Relaxed structures: Cd3Zn4Te7

In Cd3Zn4Te7, one Cd atom in 6 (site 2 of 3) was replaced by In or Bi. All runs used one cell of 28 atoms, in which the atoms and the lattice relaxed.

Cd3Zn4Te7 (P1), relaxed in r2SCAN:
28
Lattice="-7.3813 2.2199 0.0123 -0.0002 8.8791 0.0002 1.3639 4.4393 -13.3578" pbc="T T T"
Te -1.207 8.879 -12.897
Te -1.207 13.319 -12.897
Cd -4.004 8.878 -12.408
Cd -4.004 13.318 -12.408
Te -4.757 6.659 -10.842
Te -4.757 11.099 -10.841
Zn -0.01 4.44 -10.528
Zn -0.01 8.879 -10.528
Te -0.714 6.66 -9.216
Te -0.714 11.099 -9.216
Zn -3.301 6.659 -8.629
Zn -3.301 11.099 -8.629
Te -3.88 4.44 -7.273
Te -3.88 8.879 -7.273
Cd -6.66 8.879 -6.759
Cd -6.66 13.318 -6.759
Te 0.088 4.439 -5.157
Te 0.087 8.879 -5.157
Cd -2.697 4.439 -4.701
Cd -2.697 8.878 -4.701
Te -3.455 2.219 -3.135
Te -3.455 6.659 -3.134
Zn -6.081 6.66 -2.798
Zn -6.081 11.099 -2.797
Te -6.794 4.44 -1.498
Te -6.794 8.88 -1.497
Zn -2 2.22 -0.913
Zn -2 6.66 -0.913

Cd3Zn4Te7 (P1), relaxed in PBEsol:
28
Lattice="-7.3156 2.2015 0.0103 -0.0003 8.8048 0.0002 1.3484 4.4021 -13.227" pbc="T T T"
Te -1.203 8.805 -12.772
Te -1.203 13.208 -12.772
Cd -3.971 8.804 -12.288
Cd -3.971 13.206 -12.288
Te -4.715 6.603 -10.74
Te -4.715 11.006 -10.74
Zn -0.012 4.403 -10.423
Zn -0.012 8.805 -10.423
Te -0.708 6.604 -9.123
Te -0.708 11.007 -9.123
Zn -3.274 6.604 -8.543
Zn -3.274 11.006 -8.542
Te -3.852 4.403 -7.201
Te -3.852 8.805 -7.2
Cd -6.605 8.805 -6.692
Cd -6.605 13.207 -6.692
Te 0.083 4.402 -5.109
Te 0.083 8.805 -5.109
Cd -2.675 4.401 -4.658
Cd -2.675 8.804 -4.658
Te -3.421 2.201 -3.11
Te -3.422 6.603 -3.11
Zn -6.025 6.604 -2.772
Zn -6.026 11.007 -2.771
Te -6.731 4.403 -1.484
Te -6.732 8.806 -1.484
Zn -1.983 2.201 -0.905
Zn -1.983 6.604 -0.905

Cd3Zn4Te7 (P1), relaxed in r2SCAN+D3(BJ)-ATM:
28
Lattice="-7.3462 2.2088 0.0126 -0.0001 8.8347 0.0002 1.3582 4.4171 -13.2974" pbc="T T T"
Te -1.199 8.835 -12.838
Te -1.199 13.252 -12.838
Cd -3.983 8.834 -12.353
Cd -3.983 13.251 -12.353
Te -4.734 6.626 -10.792
Te -4.734 11.043 -10.792
Zn -0.009 4.417 -10.48
Zn -0.009 8.835 -10.48
Te -0.711 6.626 -9.176
Te -0.711 11.044 -9.176
Zn -3.285 6.626 -8.589
Zn -3.285 11.043 -8.589
Te -3.86 4.418 -7.239
Te -3.86 8.835 -7.239
Cd -6.629 8.834 -6.731
Cd -6.629 13.252 -6.731
Te 0.089 4.417 -5.134
Te 0.089 8.835 -5.134
Cd -2.684 4.417 -4.679
Cd -2.684 8.834 -4.679
Te -3.439 2.208 -3.118
Te -3.439 6.626 -3.118
Zn -6.053 6.626 -2.783
Zn -6.053 11.044 -2.783
Te -6.763 4.418 -1.491
Te -6.763 8.835 -1.491
Zn -1.991 2.209 -0.908
Zn -1.991 6.626 -0.908

Cd3Zn4Te7 (P1), relaxed in HSE06:
28
Lattice="-7.4076 2.2291 0.0114 -0.0006 8.9146 0.0011 1.3666 4.4556 -13.3913" pbc="T T T"
Te -1.222 8.913 -12.929
Te -1.222 13.37 -12.928
Cd -4.022 8.914 -12.437
Cd -4.022 13.371 -12.436
Te -4.77 6.685 -10.878
Te -4.77 11.142 -10.878
Zn -0.01 4.456 -10.552
Zn -0.01 8.914 -10.551
Te -0.712 6.685 -9.227
Te -0.713 11.142 -9.226
Zn -3.316 6.685 -8.647
Zn -3.317 11.142 -8.647
Te -3.906 4.456 -7.285
Te -3.907 8.914 -7.284
Cd -6.688 8.914 -6.766
Cd -6.688 13.372 -6.765
Te 0.08 4.456 -5.175
Te 0.08 8.914 -5.175
Cd -2.707 4.457 -4.718
Cd -2.707 8.915 -4.717
Te -3.459 2.228 -3.159
Te -3.46 6.686 -3.158
Zn -6.099 6.686 -2.809
Zn -6.1 11.144 -2.809
Te -6.811 4.457 -1.497
Te -6.812 8.915 -1.497
Zn -2.007 2.229 -0.919
Zn -2.008 6.686 -0.918

In substituting for Cd (site 2 of 3) in Cd3Zn4Te7 (P1), 1 in 6, relaxed in r2SCAN:
28
Lattice="-7.4036 2.2277 0.0217 -0.0054 8.8925 0.0332 1.3672 4.3955 -13.4621" pbc="T T T"
Te -1.223 13.289 -12.958
Te -1.216 8.871 -12.913
Cd -4.026 8.857 -12.48
Cd -4.031 13.284 -12.509
Te -4.779 6.602 -10.961
Te -4.777 11.083 -10.91
Zn -0.008 4.394 -10.618
Zn -0.005 8.863 -10.555
Te -0.707 6.612 -9.286
Te -0.711 11.082 -9.235
Zn -3.307 6.588 -8.762
Zn -3.314 11.079 -8.704
Te -3.911 8.813 -7.427
Te -3.882 4.398 -7.338
Cd -6.675 8.839 -6.816
Cd -6.669 13.32 -6.771
Te 0.098 4.41 -5.183
Te 0.166 8.842 -5.18
Cd -2.695 4.451 -4.761
In -2.743 8.948 -4.705
Te -3.478 6.607 -3.094
Te -3.482 2.339 -3.043
Zn -6.12 6.656 -2.79
Zn -6.124 11.139 -2.75
Te -6.844 4.454 -1.466
Te -6.828 8.887 -1.497
Zn -2.005 6.667 -0.866
Zn -2.009 2.269 -0.832

In substituting for Cd (site 2 of 3) in Cd3Zn4Te7 (P1), 1 in 6, relaxed in PBEsol:
28
Lattice="-7.3479 2.2122 0.0203 -0.0086 8.8202 0.0292 1.3546 4.3647 -13.3204" pbc="T T T"
Te -1.215 8.799 -12.787
Te -1.225 13.185 -12.829
Cd -3.996 8.794 -12.35
Cd -4.004 13.189 -12.372
Te -4.744 6.563 -10.841
Te -4.745 11 -10.799
Zn -0.009 4.366 -10.507
Zn -0.008 8.797 -10.448
Te -0.703 6.566 -9.188
Te -0.712 10.998 -9.145
Zn -3.281 6.55 -8.659
Zn -3.292 11.002 -8.61
Te -3.864 4.374 -7.263
Te -3.887 8.758 -7.332
Cd -6.631 8.775 -6.746
Cd -6.628 13.226 -6.71
Te 0.094 4.38 -5.132
Te 0.161 8.779 -5.137
Cd -2.672 4.409 -4.725
In -2.714 8.855 -4.648
Te -3.457 6.533 -3.065
Te -3.456 2.311 -3.032
Zn -6.078 6.605 -2.76
Zn -6.082 11.049 -2.727
Te -6.79 4.418 -1.45
Te -6.776 8.818 -1.479
Zn -1.99 6.612 -0.859
Zn -1.994 2.244 -0.833

In substituting for Cd (site 2 of 3) in Cd3Zn4Te7 (P1), 1 in 6, relaxed in r2SCAN+D3(BJ)-ATM:
28
Lattice="-7.3687 2.2158 0.0214 -0.0047 8.8474 0.0276 1.3632 4.3815 -13.4064" pbc="T T T"
Te -1.206 8.832 -12.862
Te -1.214 13.228 -12.908
Cd -4.009 13.224 -12.465
Cd -4.003 8.82 -12.434
Te -4.754 6.577 -10.916
Te -4.753 11.035 -10.869
Zn -0.005 4.379 -10.574
Zn -0.002 8.824 -10.513
Te -0.702 6.586 -9.25
Te -0.706 11.033 -9.205
Zn -3.289 6.564 -8.726
Zn -3.296 11.033 -8.673
Te -3.889 8.78 -7.4
Te -3.86 4.386 -7.309
Cd -6.643 8.799 -6.792
Cd -6.636 13.26 -6.754
Te 0.1 4.393 -5.162
Te 0.17 8.806 -5.166
Cd -2.681 4.428 -4.743
In -2.728 8.895 -4.686
Te -3.464 6.568 -3.075
Te -3.466 2.325 -3.031
Zn -6.093 6.62 -2.778
Zn -6.095 11.082 -2.745
Te -6.814 4.43 -1.461
Te -6.797 8.843 -1.495
Zn -1.995 6.631 -0.863
Zn -2.001 2.253 -0.828

In substituting for Cd (site 2 of 3) in Cd3Zn4Te7 (P1), 1 in 6, relaxed in HSE06:
28
Lattice="-7.4284 2.2333 0.0155 0.0002 8.934 0.0106 1.3737 4.4512 -13.503" pbc="T T T"
Te -1.224 8.934 -12.964
Te -1.231 13.378 -13.019
Cd -4.043 13.377 -12.569
Cd -4.037 8.925 -12.531
Te -4.786 6.667 -11.009
Te -4.783 11.165 -10.978
Zn -0.004 4.448 -10.649
Zn 0 8.93 -10.599
Te -0.701 6.676 -9.307
Te -0.698 11.165 -9.276
Zn -3.318 6.661 -8.788
Zn -3.319 11.169 -8.756
Te -3.93 8.905 -7.46
Te -3.899 4.457 -7.364
Cd -6.692 8.907 -6.84
Cd -6.682 13.402 -6.814
Te 0.1 4.457 -5.215
Te 0.162 8.917 -5.224
Cd -2.695 4.468 -4.794
In -2.756 8.952 -4.726
Te -3.482 2.348 -3.087
Te -3.489 6.606 -3.112
Zn -6.142 6.676 -2.811
Zn -6.129 11.188 -2.798
Te -6.863 4.466 -1.476
Te -6.84 8.929 -1.521
Zn -2.007 6.683 -0.879
Zn -2.02 2.262 -0.849

Bi substituting for Cd (site 2 of 3) in Cd3Zn4Te7 (P1), 1 in 6, relaxed in r2SCAN:
28
Lattice="-7.3665 2.2209 0.0786 -0.0045 8.8672 0.1064 1.4304 4.2712 -13.5664" pbc="T T T"
Te -1.128 8.806 -12.92
Te -1.111 13.162 -12.95
Cd -3.923 13.113 -12.557
Cd -3.941 8.73 -12.514
Te -4.645 6.431 -11.051
Te -4.677 10.95 -10.929
Zn 0.111 4.274 -10.673
Zn 0.07 8.74 -10.551
Te -0.573 6.462 -9.309
Te -0.599 10.952 -9.214
Zn -3.168 6.339 -8.865
Zn -3.201 10.919 -8.73
Te -3.792 8.591 -7.625
Te -3.812 4.226 -7.359
Cd -6.462 8.744 -6.734
Cd -6.602 13.091 -6.628
Te 0.172 4.292 -5.22
Te 0.058 8.657 -5.147
Cd -2.602 4.481 -4.793
Bi -3.29 9.147 -4.622
Te -3.438 6.645 -3.046
Te -3.518 2.598 -2.835
Zn -6.099 6.605 -2.739
Zn -6.154 11.117 -2.713
Te -6.828 4.439 -1.394
Te -6.76 8.848 -1.435
Zn -1.935 6.703 -0.79
Zn -1.969 2.327 -0.702

Bi substituting for Cd (site 2 of 3) in Cd3Zn4Te7 (P1), 1 in 6, relaxed in PBEsol:
28
Lattice="-7.2891 2.2021 0.0808 -0.0058 8.7881 0.1034 1.4212 4.2358 -13.4274" pbc="T T T"
Te -1.109 8.734 -12.789
Te -1.092 13.045 -12.816
Cd -3.89 8.654 -12.388
Cd -3.874 12.995 -12.429
Te -4.578 6.375 -10.938
Te -4.624 10.851 -10.821
Zn 0.126 4.245 -10.557
Zn 0.069 8.662 -10.436
Te -0.544 6.406 -9.19
Te -0.584 10.861 -9.118
Zn -3.12 6.261 -8.769
Zn -3.162 10.829 -8.641
Te -3.736 8.512 -7.555
Te -3.789 4.179 -7.276
Cd -6.365 8.692 -6.631
Cd -6.551 12.964 -6.547
Te 0.187 4.256 -5.175
Te -0.035 8.581 -5.091
Cd -2.556 4.445 -4.758
Bi -3.302 9.093 -4.58
Te -3.392 6.581 -3.029
Te -3.489 2.624 -2.796
Zn -6.024 6.534 -2.707
Zn -6.096 11.008 -2.711
Te -6.752 4.386 -1.38
Te -6.676 8.764 -1.427
Zn -1.909 6.644 -0.793
Zn -1.945 2.304 -0.688

Bi substituting for Cd (site 2 of 3) in Cd3Zn4Te7 (P1), 1 in 6, relaxed in r2SCAN+D3(BJ)-ATM:
28
Lattice="-7.3254 2.2109 0.0863 -0.0086 8.8137 0.1201 1.4286 4.2229 -13.4972" pbc="T T T"
Te -1.098 13.064 -12.866
Te -1.116 8.744 -12.843
Cd -3.895 13.008 -12.479
Cd -3.915 8.658 -12.444
Te -4.608 6.366 -10.989
Te -4.649 10.86 -10.854
Zn 0.123 4.229 -10.615
Zn 0.07 8.669 -10.482
Te -0.559 6.399 -9.249
Te -0.594 10.867 -9.151
Zn -3.142 6.254 -8.813
Zn -3.181 10.821 -8.665
Te -3.756 8.498 -7.572
Te -3.793 4.163 -7.307
Cd -6.409 8.689 -6.678
Cd -6.574 12.993 -6.567
Te 0.178 4.25 -5.192
Te 0.013 8.584 -5.107
Cd -2.58 4.466 -4.762
Bi -3.292 9.134 -4.596
Te -3.411 6.631 -3.034
Te -3.509 2.614 -2.801
Zn -6.057 6.566 -2.715
Zn -6.133 11.054 -2.689
Te -6.795 4.414 -1.379
Te -6.72 8.794 -1.415
Zn -1.923 6.673 -0.783
Zn -1.961 2.324 -0.685

Bi substituting for Cd (site 2 of 3) in Cd3Zn4Te7 (P1), 1 in 6, relaxed in HSE06:
28
Lattice="-7.3832 2.218 0.0669 0.0101 8.9035 0.101 1.4221 4.2997 -13.6039" pbc="T T T"
Te -1.138 8.844 -12.969
Te -1.12 13.222 -12.994
Cd -3.95 8.767 -12.555
Cd -3.933 13.172 -12.597
Te -4.664 6.464 -11.098
Te -4.68 10.996 -10.981
Zn 0.097 4.299 -10.7
Zn 0.07 8.783 -10.589
Te -0.586 6.501 -9.331
Te -0.593 11.001 -9.234
Zn -3.196 6.384 -8.889
Zn -3.21 10.978 -8.76
Te -3.834 8.645 -7.653
Te -3.839 4.257 -7.377
Cd -6.508 8.778 -6.766
Cd -6.615 13.139 -6.653
Te 0.17 4.321 -5.243
Te 0.064 8.705 -5.159
Cd -2.605 4.487 -4.82
Bi -3.3 9.154 -4.652
Te -3.433 6.658 -3.079
Te -3.494 2.581 -2.876
Zn -6.104 6.622 -2.762
Zn -6.127 11.143 -2.735
Te -6.817 4.441 -1.405
Te -6.754 8.873 -1.445
Zn -1.929 6.726 -0.803
Zn -1.959 2.325 -0.715
